Relaxed structures: La2NP

In La2NP at 2 GPa, every La atom was replaced by Y, In or Pr. Each began in the structure of La2NP, and the atoms and the lattice relaxed at 2 GPa within its symmetry.

La2NP (P4/nmm), at 2 GPa, relaxed in r2SCAN (VASP):
{"group": "P4/nmm", "origin": 2, "cell": {"a": 4.592, "c": 8.957}, "sites": [["La", "2a", 0.25, 0.75, 0], ["La", "2c", 0.25, 0.25, 0.6511], ["N", "2c", 0.25, 0.25, 0.9017], ["P", "2c", 0.25, 0.25, 0.3031]]}

La2NP (P4/nmm), at 2 GPa, relaxed in PBEsol (VASP):
{"group": "P4/nmm", "origin": 2, "cell": {"a": 4.532, "c": 8.835}, "sites": [["La", "2a", 0.25, 0.75, 0], ["La", "2c", 0.25, 0.25, 0.6488], ["N", "2c", 0.25, 0.25, 0.8993], ["P", "2c", 0.25, 0.25, 0.2995]]}

La2NP (P4/nmm), at 2 GPa, relaxed in TM (VASP):
{"group": "P4/nmm", "origin": 2, "cell": {"a": 4.562, "c": 8.872}, "sites": [["La", "2a", 0.25, 0.75, 0], ["La", "2c", 0.25, 0.25, 0.6487], ["N", "2c", 0.25, 0.25, 0.8996], ["P", "2c", 0.25, 0.25, 0.2986]]}

La2NP (P4/nmm), at 2 GPa, relaxed in vdW-DF (SIESTA):
{"group": "P4/nmm", "origin": 2, "cell": {"a": 4.669, "c": 9.021}, "sites": [["La", "2a", 0.25, 0.75, 0], ["La", "2c", 0.25, 0.25, 0.6504], ["N", "2c", 0.25, 0.25, 0.9029], ["P", "2c", 0.25, 0.25, 0.3036]]}

Y2NP (P4/nmm), at 2 GPa, relaxed in r2SCAN (VASP):
{"group": "P4/nmm", "origin": 2, "cell": {"a": 4.324, "c": 8.466}, "sites": [["N", "2c", 0.25, 0.25, 0.911], ["P", "2c", 0.25, 0.25, 0.3137], ["Y", "2a", 0.25, 0.75, 0], ["Y", "2c", 0.25, 0.25, 0.6522]]}

Y2NP (P4/nmm), at 2 GPa, relaxed in PBEsol (VASP):
{"group": "P4/nmm", "origin": 2, "cell": {"a": 4.286, "c": 8.344}, "sites": [["N", "2c", 0.25, 0.25, 0.9102], ["P", "2c", 0.25, 0.25, 0.3102], ["Y", "2a", 0.25, 0.75, 0], ["Y", "2c", 0.25, 0.25, 0.651]]}

Y2NP (P4/nmm), at 2 GPa, relaxed in TM (VASP):
{"group": "P4/nmm", "origin": 2, "cell": {"a": 4.309, "c": 8.373}, "sites": [["N", "2c", 0.25, 0.25, 0.91], ["P", "2c", 0.25, 0.25, 0.3093], ["Y", "2a", 0.25, 0.75, 0], ["Y", "2c", 0.25, 0.25, 0.6501]]}

Y2NP (P4/nmm), at 2 GPa, relaxed in vdW-DF (SIESTA):
{"group": "P4/nmm", "origin": 2, "cell": {"a": 4.372, "c": 8.55}, "sites": [["N", "2c", 0.25, 0.25, 0.9112], ["P", "2c", 0.25, 0.25, 0.3148], ["Y", "2a", 0.25, 0.75, 0], ["Y", "2c", 0.25, 0.25, 0.6518]]}

In2NP (P4/nmm), at 2 GPa, relaxed in r2SCAN (VASP):
{"group": "P4/nmm", "origin": 2, "cell": {"a": 4.17, "c": 8.118}, "sites": [["In", "2a", 0.25, 0.75, 0], ["In", "2c", 0.25, 0.25, 0.6395], ["N", "2c", 0.25, 0.25, 0.9103], ["P", "2c", 0.25, 0.25, 0.3287]]}

In2NP (P4/nmm), at 2 GPa, relaxed in PBEsol (VASP):
{"group": "P4/nmm", "origin": 2, "cell": {"a": 4.159, "c": 8.037}, "sites": [["In", "2a", 0.25, 0.75, 0], ["In", "2c", 0.25, 0.25, 0.6379], ["N", "2c", 0.25, 0.25, 0.9086], ["P", "2c", 0.25, 0.25, 0.325]]}

In2NP (P4/nmm), at 2 GPa, relaxed in vdW-DF (SIESTA):
{"group": "P4/nmm", "origin": 2, "cell": {"a": 4.325, "c": 8.297}, "sites": [["In", "2a", 0.25, 0.75, 0], ["In", "2c", 0.25, 0.25, 0.6405], ["N", "2c", 0.25, 0.25, 0.9115], ["P", "2c", 0.25, 0.25, 0.3295]]}
